Crystal record: ZrTi3V6Ir2 (R3m)

ZrTi3V6Ir2 was built from Zr2V3Ir (R-3m) by replacing 75% of the Zr by Ti in an ordered pattern.

Method
Our DFT code relaxed the cell in r2SCAN, with our DFT code's soft PAW datasets, plane waves to 500 eV, Gaussian smearing of 0.1 eV. A copy was also relaxed with PBEsol (our DFT code), the machine-learned potential PET-MAD-S 1.6 and BEEF-vdW (VASP).

Computing times, on virtual CPUs of a shared AMD EPYC server
Method | k-points | One run
r2SCAN (our DFT code) | 7×7×7 | 2.8 min on 1 CPU
PBEsol (our DFT code) | 7×7×7 | 94 s on 1 CPU
BEEF-vdW (VASP) | 7×7×7 | not given
r2SCAN+SOC (our DFT code) | 7×7×7 | 2.6 min on 4 CPUs
PET-MAD-S 1.6 | n/a | under 1 s on 1 CPU
One run is the wall time to compute the 12-atom cell from scratch, at fixed geometry with those k-points, plus any analysis of its bands, orbitals and charges, which differs between methods.

BEEF-vdW is a GGA with nonlocal correlation for dispersion forces, fitted with surface chemistry in mind. The density of states is a broadened average over interpolated bands, and can be 20% or more from the value at the Fermi level itself.

Structure
data_ZrTi3V6Ir2
_symmetry_space_group_name_H-M 'R3m'
_symmetry_Int_Tables_number 160
_cell_length_a 5.034
_cell_length_b 5.034
_cell_length_c 25.057
_cell_angle_alpha 90
_cell_angle_beta 90
_cell_angle_gamma 120
loop_
_atom_site_label
_atom_site_fract_x
_atom_site_fract_y
_atom_site_fract_z
V1 0.1673 0.3346 0.082
V2 0.0017 0.5008 0.251
Ti1 0 0 0.1891
Ti2 0 0 0.6861
Ti3 0 0 0.3126
Zr1 0 0 0.8133
Ir1 0 0 0.9998
Ir2 0 0 0.5

Stability
At 0 K, PBEsol finds no imaginary vibration at the zone centre. Its r2SCAN energy of mixing from Zr2V3Ir and Ti2V3Ir in the R-3m structure is +7 meV/atom.

Properties
Property | r2SCAN | PBEsol | PET-MAD-S 1.6 | BEEF-vdW
Formation energy (eV/atom) | −0.445 | −0.401 | −0.371 | −0.381
Volume per atom (Å³) | 15.28 | 14.94 | 15.50 | 15.49
Bulk modulus (GPa) | 195 | 198 | 158 | n/a
Density of states within 0.4 eV of E_F (states/eV per atom) | 0.68 | 0.79 | n/a | 0.86
Shear modulus (GPa) | 81 | 78 | 56 | n/a
Debye temperature from elasticity (K) | 417 | 408 | 350 | n/a

It has no band gap in r2SCAN, and the states at the Fermi level are mainly V d and Ti d.